Relaxed structures: HfSe3

In HfSe3, one Se atom in 24 (site 2 of 3) was replaced by Cd or In. All runs used one cell of 32 atoms, in which the atoms and the lattice relaxed.

Cd substituting for Se (site 2 of 3) in HfSe3 (P21/m), 1 in 24, relaxed in r2SCAN+D3(BJ):
32
Lattice="5.2769 7.4578 0.0858 5.2769 -7.4578 0.0858 -4.2045 0 -9.5733" pbc="T T T"
Se 0.71 -2.798 -7.863
Se -2.027 0.915 -7.911
Se 3.25 -2.779 -7.825
Se 0.677 0.922 -7.831
Se 3.271 0.934 -7.814
Se 5.987 0.933 -7.778
Se 0.677 4.671 -7.831
Se 3.271 4.66 -7.814
Hf 1.953 -4.661 -6.327
Hf 1.917 -0.967 -6.293
Hf 1.894 2.797 -6.272
Hf 1.917 6.56 -6.293
Se -0.738 -1.015 -5.329
Se 4.538 -4.661 -5.189
Se 4.539 -0.849 -5.244
Se 4.541 2.797 -5.146
Se 1.897 -2.828 -4.285
Se 1.873 0.947 -4.275
Se 1.873 4.647 -4.275
Se 7.174 0.963 -4.199
Hf -0.768 0.802 -3.408
Hf 4.508 -2.666 -3.322
Hf 4.485 0.906 -3.197
Hf 4.485 4.687 -3.197
Se 3.208 -0.992 -1.667
Se 0.461 -0.932 -1.729
Se 5.704 2.797 -1.69
Se 4.812 -4.661 -1.567
Se 5.738 -0.933 -1.643
Se 8.485 -0.872 -1.581
Se 3.347 2.797 -1.524
Cd 7.928 2.797 -0.11

Cd substituting for Se (site 2 of 3) in HfSe3 (P21/m), 1 in 24, relaxed in rVV10:
32
Lattice="5.3671 7.5496 0.1568 5.3671 -7.5496 0.1568 -4.4032 0 -9.6978" pbc="T T T"
Se -2.098 0.929 -8.023
Se 0.702 -2.838 -7.932
Se 3.269 -2.816 -7.867
Se 0.678 0.926 -7.891
Se 3.281 0.967 -7.868
Se 0.678 4.736 -7.891
Se 3.281 4.695 -7.868
Se 6.069 0.95 -7.775
Hf 1.937 -4.719 -6.343
Hf 1.912 -0.987 -6.308
Hf 1.883 2.831 -6.287
Hf 1.912 6.649 -6.308
Se -0.8 -1.037 -5.366
Se 4.546 -4.719 -5.168
Se 4.567 -0.851 -5.209
Se 4.558 2.831 -5.124
Se 1.854 -2.877 -4.256
Se 1.835 0.939 -4.281
Se 1.835 4.723 -4.281
Se 7.221 0.99 -4.1
Hf -0.866 0.807 -3.425
Hf 4.501 -2.695 -3.268
Hf 4.456 0.95 -3.106
Hf 4.456 4.713 -3.106
Se 0.353 -0.953 -1.696
Se 3.15 -1.02 -1.591
Se 3.096 2.831 -1.563
Se 5.084 -4.719 -1.531
Se 5.72 -0.935 -1.539
Se 5.636 2.831 -1.502
Se 8.517 -0.867 -1.434
Cd 8.076 2.831 -0.242

Cd substituting for Se (site 2 of 3) in HfSe3 (P21/m), 1 in 24, relaxed in r2SCAN+D3(BJ)-ATM:
32
Lattice="5.283 7.4693 0.0945 5.283 -7.4693 0.0945 -4.224 0 -9.6446" pbc="T T T"
Se 0.712 -2.805 -7.9
Se 3.253 -2.784 -7.852
Se -2.03 0.917 -7.947
Se 0.677 0.924 -7.864
Se 0.677 4.678 -7.864
Se 3.276 0.938 -7.844
Se 5.995 0.937 -7.806
Se 3.276 4.664 -7.844
Hf 1.953 -4.668 -6.358
Hf 1.915 -0.969 -6.327
Hf 1.893 2.801 -6.303
Hf 1.915 6.571 -6.327
Se -0.746 -1.018 -5.364
Se 4.537 -0.849 -5.269
Se 4.54 -4.668 -5.212
Se 4.542 2.801 -5.169
Se 1.893 -2.83 -4.319
Se 1.868 0.949 -4.306
Se 1.868 4.653 -4.306
Se 7.176 0.962 -4.224
Hf -0.778 0.803 -3.443
Hf 4.505 -2.67 -3.348
Hf 4.484 0.908 -3.223
Hf 4.484 4.694 -3.223
Se 0.448 -0.931 -1.76
Se 3.205 -0.99 -1.695
Se 5.731 -0.936 -1.666
Se 5.706 2.801 -1.71
Se 4.759 -4.668 -1.586
Se 8.488 -0.877 -1.6
Se 3.349 2.801 -1.548
Cd 7.901 2.801 -0.082

Cd substituting for Se (site 2 of 3) in HfSe3 (P21/m), 1 in 24, relaxed in HSE06+D3(BJ):
32
Lattice="5.2157 7.3738 0.0789 5.2157 -7.3738 0.0789 -4.1476 0 -9.3096" pbc="T T T"
Se -1.994 0.905 -7.754
Se 0.682 -2.759 -7.703
Se 3.222 -2.749 -7.675
Se 0.65 0.913 -7.683
Se 0.65 4.618 -7.683
Se 3.243 0.911 -7.647
Se 5.898 0.915 -7.624
Se 3.243 4.619 -7.647
Hf 1.921 -4.609 -6.184
Hf 1.897 -0.952 -6.147
Hf 1.872 2.765 -6.135
Hf 1.897 6.482 -6.147
Se -0.725 -1 -5.199
Se 4.477 -4.609 -5.077
Se 4.49 -0.844 -5.12
Se 4.485 2.765 -5.037
Se 1.866 -2.8 -4.139
Se 1.853 0.93 -4.142
Se 7.081 0.957 -4.06
Se 1.853 4.6 -4.142
Hf -0.762 0.81 -3.297
Hf 4.453 -2.654 -3.218
Hf 4.424 0.905 -3.097
Hf 4.424 4.626 -3.097
Se 0.425 -0.92 -1.606
Se 5.624 2.765 -1.603
Se 4.925 -4.609 -1.475
Se 3.213 -0.994 -1.523
Se 5.64 -0.924 -1.527
Se 8.429 -0.849 -1.444
Se 3.28 2.765 -1.419
Cd 7.905 2.765 -0.178

In substituting for Se (site 2 of 3) in HfSe3 (P21/m), 1 in 24, relaxed in r2SCAN+D3(BJ):
32
Lattice="5.3203 7.4268 -0.1784 5.3203 -7.4268 -0.1784 -3.7997 0 -9.457" pbc="T T T"
Se 6.101 0.947 -8.107
Se 3.297 -2.781 -8.033
Se 3.282 0.92 -8.01
Se 3.282 4.65 -8.01
Se 0.781 -2.804 -7.928
Se -2.023 0.924 -7.855
Se 0.777 0.904 -7.942
Se 0.777 4.666 -7.942
Hf 7.418 -0.915 -6.592
Hf 2.116 -4.642 -6.421
Hf 2.098 -0.942 -6.413
Hf 2.069 2.785 -6.434
Se 4.775 -4.642 -5.521
Se 4.791 -0.832 -5.504
Se 4.78 2.785 -5.429
Se -0.529 -1.025 -5.326
Se 7.485 0.973 -4.551
Se 2.164 -2.83 -4.372
Se 2.14 0.912 -4.439
Se 2.14 4.658 -4.439
Hf 4.861 -2.696 -3.643
Hf -0.459 0.84 -3.465
Hf 4.774 0.963 -3.444
Hf 4.774 4.607 -3.444
Se 5.594 -4.642 -2.009
Se 6.068 -0.924 -1.966
Se 9.041 -0.781 -1.989
Se 3.458 2.785 -1.905
Se 3.721 -1.076 -1.811
Se 0.748 -0.932 -1.788
Se 5.89 2.785 -1.773
In 3.264 -4.642 -0.515

In substituting for Se (site 2 of 3) in HfSe3 (P21/m), 1 in 24, relaxed in rVV10:
32
Lattice="5.4208 7.5248 -0.1789 5.4208 -7.5248 -0.1789 -3.8741 0 -9.5554" pbc="T T T"
Se 6.216 0.954 -8.191
Se 3.363 -2.818 -8.137
Se 3.347 0.928 -8.104
Se 3.347 4.716 -8.104
Se 0.795 -2.836 -8.013
Se -2.058 0.937 -7.958
Se 0.789 0.916 -8.037
Se 0.789 4.728 -8.037
Hf 7.562 -0.926 -6.666
Hf 2.16 -4.703 -6.497
Hf 2.141 -0.956 -6.487
Hf 2.105 2.822 -6.508
Se 4.86 -4.703 -5.573
Se 4.885 -0.846 -5.561
Se 4.865 2.822 -5.484
Se -0.536 -1.035 -5.382
Se 7.626 0.988 -4.584
Se 2.176 0.92 -4.48
Se 2.176 4.723 -4.48
Se 2.205 -2.869 -4.405
Hf 4.951 -2.725 -3.662
Hf -0.47 0.844 -3.483
Hf 4.844 0.972 -3.464
Hf 4.844 4.671 -3.464
Se 5.769 -4.703 -2.033
Se 6.188 -0.922 -1.97
Se 9.185 -0.783 -1.991
Se 3.503 2.822 -1.881
Se 3.764 -1.098 -1.812
Se 0.767 -0.959 -1.791
Se 5.99 2.822 -1.802
In 3.333 -4.703 -0.568

In substituting for Se (site 2 of 3) in HfSe3 (P21/m), 1 in 24, relaxed in r2SCAN+D3(BJ)-ATM:
32
Lattice="5.3285 7.4381 -0.1834 5.3285 -7.4381 -0.1834 -3.7994 0 -9.5373" pbc="T T T"
Se 6.114 0.947 -8.159
Se 3.301 -2.784 -8.079
Se 3.286 0.922 -8.059
Se 3.286 4.657 -8.059
Se 0.786 -2.807 -7.975
Se 0.782 0.906 -7.99
Se 0.782 4.673 -7.99
Se -2.028 0.925 -7.896
Hf 7.431 -0.917 -6.643
Hf 2.122 -4.649 -6.468
Hf 2.103 -0.942 -6.46
Hf 2.074 2.789 -6.482
Se 4.786 -4.649 -5.569
Se 4.801 -0.834 -5.552
Se 4.791 2.789 -5.478
Se -0.528 -1.025 -5.369
Se 7.501 0.974 -4.603
Se 2.147 0.915 -4.485
Se 2.147 4.664 -4.485
Se 2.172 -2.833 -4.42
Hf 4.874 -2.702 -3.69
Hf -0.455 0.843 -3.506
Hf 4.788 0.962 -3.496
Hf 4.788 4.617 -3.496
Se 5.579 -4.649 -2.048
Se 6.083 -0.926 -2.015
Se 9.066 -0.785 -2.04
Se 3.479 2.789 -1.951
Se 3.737 -1.075 -1.856
Se 0.754 -0.933 -1.832
Se 5.903 2.789 -1.822
In 3.271 -4.649 -0.493
